Relaxed structures: CrFeZnAl

In CrFeZnAl, every Al atom was replaced by Ga, In or Tl. Each began in the structure of CrFeZnAl, and the atoms and the lattice relaxed within its symmetry.

CrFeZnIn (P4mm), held on the lattice of CrFeZnAl, spin-polarized, relaxed in PBE (Quantum ESPRESSO):
{"group": "P4mm", "cell": {"a": 3.074, "c": 5.665}, "sites": [["Cr", "1a", 0, 0, 0.0242], ["Fe", "1a", 0, 0, 0.4757], ["In", "1b", 0.5, 0.5, 0.7419], ["Zn", "1b", 0.5, 0.5, 0.2582]]}
